Relaxed structures: Y2InGaO6

Hydrostatic pressure was applied to Y2InGaO6. The atoms and the lattice relaxed at each pressure.

Y2InGaO6 (P-6m2), at 2 GPa, relaxed in PBEsol:
{"group": "P-6m2", "cell": {"a": 3.575, "c": 11.751}, "sites": [["Ga", "1a", 0, 0, 0], ["In", "1d", "1/3", "2/3", 0.5], ["O", "1e", "2/3", "1/3", 0], ["O", "1f", "2/3", "1/3", 0.5], ["O", "2g", 0, 0, 0.1575], ["O", "2h", "1/3", "2/3", 0.3203], ["Y", "2i", "2/3", "1/3", 0.2369]]}
